Hexagonal TaW2HfS8 from first principles

TaW2HfS8 was modelled from TaW2MoS8 (P-6m2; itself made from MoS2 by substitution) by replacing Mo by Hf.

How was it computed?
PBE+D3(BJ): plane-wave DFT (GPAW), gave the structure

Computing times, on virtual CPUs of a shared server
Method | k-points | One run
PBE+D3(BJ) (GPAW) | 12×12×2 | 2.1 min on 6 CPUs
One run is the wall time to compute the 12-atom cell from scratch, at fixed geometry with those k-points, plus any analysis of its bands, orbitals and charges, which differs between methods.

The density of states is a broadened average over interpolated bands, and can be 20% or more from the value at the Fermi level itself. The formation energy's elemental references include the S8 molecule.

Where are the atoms?
data_TaW2HfS8
_symmetry_space_group_name_H-M 'P-6m2'
_symmetry_Int_Tables_number 187
_cell_length_a 3.274
_cell_length_b 3.274
_cell_length_c 24.116
_cell_angle_alpha 90
_cell_angle_beta 90
_cell_angle_gamma 120
loop_
_atom_site_label
_atom_site_fract_x
_atom_site_fract_y
_atom_site_fract_z
S1 0.3333 0.6667 0.185
S2 0.6667 0.3333 0.0654
S3 0.3333 0.6667 0.312
S4 0.6667 0.3333 0.4322
Hf1 0.3333 0.6667 0.5
Ta1 0.3333 0.6667 0
W1 0.6667 0.3333 0.2485

What does the calculation predict?
Property | PBE+D3(BJ)
Formation energy (eV/atom) | −1.095
Volume per atom (Å³) | 18.66
Density of states within 0.4 eV of E_F (states/eV per atom) | 0.27

It has no band gap in PBE+D3(BJ), and the states at the Fermi level are mainly Ta d and S p.